Relaxed structures: NiAs

Films of NiAs with (11-20) faces were cut to different thicknesses. Each has the bulk's composition, and bare surfaces. The in-plane lattice was held at the bulk's, and all atoms relaxed.

NiAs (P63/mmc), relaxed in PBEsol (Quantum ESPRESSO):
{"group": "P6_3/mmc", "cell": {"a": 3.607, "c": 4.957}, "sites": [["As", "2c", "1/3", "2/3", 0.25], ["Ni", "2a", 0, 0, 0]]}

The (11-20) surface of NiAs (P63/mmc), 3.6 Å film, relaxed in PBEsol (Quantum ESPRESSO):
8
Lattice="4.9562 0 0 0 6.2458 0 0 0 14.7997" pbc="T T F"
As 3.717 1.561 6.238
As 1.239 4.684 6.238
Ni 0 0 7.4
Ni 2.478 0 7.4
Ni 0 3.123 7.4
Ni 2.478 3.123 7.4
As 1.239 1.561 8.561
As 3.717 4.684 8.561

The (11-20) surface of NiAs (P63/mmc), 5.4 Å film, relaxed in PBEsol (Quantum ESPRESSO):
12
Lattice="4.9562 0 0 0 6.2458 0 0 0 16.5995" pbc="T T F"
As 3.717 1.112 6.476
As 1.239 5.134 6.476
Ni 0 3.123 6.751
Ni 2.478 3.123 6.751
Ni 0 0 8.3
Ni 2.478 0 8.3
As 1.239 1.975 8.3
As 3.717 4.27 8.3
Ni 0 3.123 9.848
Ni 2.478 3.123 9.848
As 3.717 1.112 10.123
As 1.239 5.134 10.123
